Relaxed structures: Ta2Pd3

In Ta2Pd3, a fraction x of the Pd atoms was replaced by Pt. Every composition used one cell of 10 atoms with 6 of these sites, and the atoms and the lattice relaxed.

Ta2Pd3 (Fmmm), relaxed in r2SCAN (our DFT code):
{"group": "Fmmm", "cell": {"a": 3.992, "b": 4.0, "c": 19.88}, "sites": [["Pd", "4a", 0, 0, 0], ["Pd", "8i", 0, 0, 0.1987], ["Ta", "8i", 0, 0, 0.3981]]}

Ta2Pd3 (Fmmm), relaxed in PBEsol (our DFT code):
{"group": "Fmmm", "cell": {"a": 3.974, "b": 3.976, "c": 19.702}, "sites": [["Pd", "4a", 0, 0, 0], ["Pd", "8i", 0, 0, 0.199], ["Ta", "8i", 0, 0, 0.3978]]}

Ta2Pd3 (Fmmm), relaxed in vdW-DF2 (VASP):
{"group": "Fmmm", "cell": {"a": 4.136, "b": 4.139, "c": 20.536}, "sites": [["Pd", "4a", 0, 0, 0], ["Pd", "8i", 0, 0, 0.1969], ["Ta", "8i", 0, 0, 0.3988]]}

Ta2Pd3 (started in Fmmm), relaxed in r2SCAN+SOC (our DFT code):
{"group": "I4/mmm", "cell": {"a": 2.826, "c": 19.859}, "sites": [["Pd", "2a", 0, 0, 0], ["Pd", "4e", 0, 0, 0.1986], ["Ta", "4e", 0, 0, 0.3981]]}

Ta2Pd3 (Fmmm), relaxed in HSE06 (our DFT code):
{"group": "Fmmm", "cell": {"a": 3.994, "b": 3.997, "c": 19.851}, "sites": [["Pd", "4a", 0, 0, 0], ["Pd", "8i", 0, 0, 0.1983], ["Ta", "8i", 0, 0, 0.3981]]}

Ta4Pd5Pt (Cmmm), relaxed in PBEsol (our DFT code):
{"group": "Cmmm", "cell": {"a": 3.976, "b": 19.732, "c": 3.971}, "sites": [["Pd", "2c", 0, 0.5, 0.5], ["Pd", "4i", 0, 0.199, 0], ["Pd", "4j", 0, 0.3009, 0.5], ["Pt", "2a", 0, 0, 0], ["Ta", "4i", 0, 0.3979, 0], ["Ta", "4j", 0, 0.1021, 0.5]]}

Ta4Pd5Pt (Cmmm), relaxed in vdW-DF2 (VASP):
{"group": "Cmmm", "cell": {"a": 4.139, "b": 20.53, "c": 4.141}, "sites": [["Pd", "2c", 0, 0.5, 0.5], ["Pd", "4i", 0, 0.1968, 0], ["Pd", "4j", 0, 0.3031, 0.5], ["Pt", "2a", 0, 0, 0], ["Ta", "4i", 0, 0.399, 0], ["Ta", "4j", 0, 0.1011, 0.5]]}

Ta4Pd5Pt (Cmmm), relaxed in r2SCAN+SOC (our DFT code):
{"group": "Cmmm", "cell": {"a": 3.997, "b": 19.873, "c": 3.994}, "sites": [["Pd", "2c", 0, 0.5, 0.5], ["Pd", "4i", 0, 0.1986, 0], ["Pd", "4j", 0, 0.3013, 0.5], ["Pt", "2a", 0, 0, 0], ["Ta", "4i", 0, 0.3984, 0], ["Ta", "4j", 0, 0.1017, 0.5]]}

Ta4Pd3Pt3 (Cmmm), relaxed in PBEsol (our DFT code):
{"group": "Cmmm", "cell": {"a": 3.978, "b": 19.804, "c": 3.976}, "sites": [["Pd", "2c", 0, 0.5, 0.5], ["Pd", "4i", 0, 0.1995, 0], ["Pt", "2a", 0, 0, 0], ["Pt", "4j", 0, 0.3029, 0.5], ["Ta", "4i", 0, 0.3978, 0], ["Ta", "4j", 0, 0.1018, 0.5]]}

Ta4Pd3Pt3 (Cmmm), relaxed in vdW-DF2 (VASP):
{"group": "Cmmm", "cell": {"a": 4.16, "b": 20.471, "c": 4.161}, "sites": [["Pd", "2c", 0, 0.5, 0.5], ["Pd", "4i", 0, 0.198, 0], ["Pt", "2a", 0, 0, 0], ["Pt", "4j", 0, 0.3065, 0.5], ["Ta", "4i", 0, 0.3986, 0], ["Ta", "4j", 0, 0.101, 0.5]]}

Ta4Pd3Pt3 (Cmmm), relaxed in r2SCAN+SOC (our DFT code):
{"group": "Cmmm", "cell": {"a": 4.0, "b": 19.91, "c": 3.998}, "sites": [["Pd", "2c", 0, 0.5, 0.5], ["Pd", "4i", 0, 0.1995, 0], ["Pt", "2a", 0, 0, 0], ["Pt", "4j", 0, 0.3036, 0.5], ["Ta", "4i", 0, 0.3979, 0], ["Ta", "4j", 0, 0.1016, 0.5]]}

Ta4Pd3Pt3 (Cmmm), relaxed in HSE06 (our DFT code):
{"group": "Cmmm", "cell": {"a": 3.997, "b": 19.919, "c": 3.988}, "sites": [["Pd", "2c", 0, 0.5, 0.5], ["Pd", "4i", 0, 0.1993, 0], ["Pt", "2a", 0, 0, 0], ["Pt", "4j", 0, 0.3037, 0.5], ["Ta", "4i", 0, 0.3977, 0], ["Ta", "4j", 0, 0.1018, 0.5]]}

Ta4PdPt5 (Amm2), relaxed in PBEsol (our DFT code):
{"group": "Amm2", "cell": {"a": 3.958, "b": 3.969, "c": 19.992}, "sites": [["Pd", "2b", 0.5, 0, 0.3008], ["Pt", "2a", 0, 0, 0.0003], ["Pt", "2a", 0, 0, 0.198], ["Pt", "2a", 0, 0, 0.8033], ["Pt", "2b", 0.5, 0, 0.4998], ["Pt", "2b", 0.5, 0, 0.6977], ["Ta", "2a", 0, 0, 0.3982], ["Ta", "2a", 0, 0, 0.6016], ["Ta", "2b", 0.5, 0, 0.1021], ["Ta", "2b", 0.5, 0, 0.8982]]}

Ta4PdPt5 (Amm2), relaxed in vdW-DF2 (VASP):
{"group": "Amm2", "cell": {"a": 4.145, "b": 4.148, "c": 20.656}, "sites": [["Pd", "2b", 0.5, 0, 0.302], ["Pt", "2a", 0, 0, 0.0015], ["Pt", "2a", 0, 0, 0.1956], ["Pt", "2a", 0, 0, 0.8069], ["Pt", "2b", 0.5, 0, 0.4986], ["Pt", "2b", 0.5, 0, 0.6949], ["Ta", "2a", 0, 0, 0.3989], ["Ta", "2a", 0, 0, 0.601], ["Ta", "2b", 0.5, 0, 0.1016], ["Ta", "2b", 0.5, 0, 0.899]]}

Ta4PdPt5 (Amm2), relaxed in r2SCAN+SOC (our DFT code):
{"group": "Amm2", "cell": {"a": 3.977, "b": 3.987, "c": 20.103}, "sites": [["Pd", "2b", 0.5, 0, 0.3008], ["Pt", "2a", 0, 0, 0.0005], ["Pt", "2a", 0, 0, 0.1977], ["Pt", "2a", 0, 0, 0.8039], ["Pt", "2b", 0.5, 0, 0.4995], ["Pt", "2b", 0.5, 0, 0.6973], ["Ta", "2a", 0, 0, 0.3983], ["Ta", "2a", 0, 0, 0.6014], ["Ta", "2b", 0.5, 0, 0.1021], ["Ta", "2b", 0.5, 0, 0.8985]]}

Ta2Pt3 (Fmmm), relaxed in r2SCAN (our DFT code):
{"group": "Fmmm", "cell": {"a": 3.971, "b": 3.99, "c": 20.202}, "sites": [["Pt", "4a", 0, 0, 0], ["Pt", "8i", 0, 0, 0.197], ["Ta", "8i", 0, 0, 0.3986]]}

Ta2Pt3 (Fmmm), relaxed in PBEsol (our DFT code):
{"group": "Fmmm", "cell": {"a": 3.953, "b": 3.968, "c": 20.07}, "sites": [["Pt", "4a", 0, 0, 0], ["Pt", "8i", 0, 0, 0.1974], ["Ta", "8i", 0, 0, 0.3985]]}

Ta2Pt3 (Fmmm), relaxed in vdW-DF2 (VASP):
{"group": "Fmmm", "cell": {"a": 4.137, "b": 4.143, "c": 20.749}, "sites": [["Pt", "4a", 0, 0, 0], ["Pt", "8i", 0, 0, 0.1949], ["Ta", "8i", 0, 0, 0.399]]}

Ta2Pt3 (Fmmm), relaxed in r2SCAN+SOC (our DFT code):
{"group": "Fmmm", "cell": {"a": 3.972, "b": 3.984, "c": 20.174}, "sites": [["Pt", "4a", 0, 0, 0], ["Pt", "8i", 0, 0, 0.1971], ["Ta", "8i", 0, 0, 0.3986]]}
